Relaxed structures: Ca2WMoO8

In Ca2WMoO8, a fraction x of the Ca atoms was replaced by Mg. Every composition used one cell of 12 atoms with 2 of these sites, and the atoms and the lattice relaxed.

Ca2WMoO8 (I-4), relaxed in PBE (Quantum ESPRESSO):
{"group": "I-4", "cell": {"a": 5.292, "c": 11.533}, "sites": [["Ca", "2b", 0, 0, 0.5], ["Ca", "2d", 0, 0.5, 0.75], ["Mo", "2a", 0, 0, 0], ["O", "8g", 0.1485, 0.2546, 0.335], ["O", "8g", 0.1486, 0.759, 0.9155], ["W", "2c", 0, 0.5, 0.25]]}
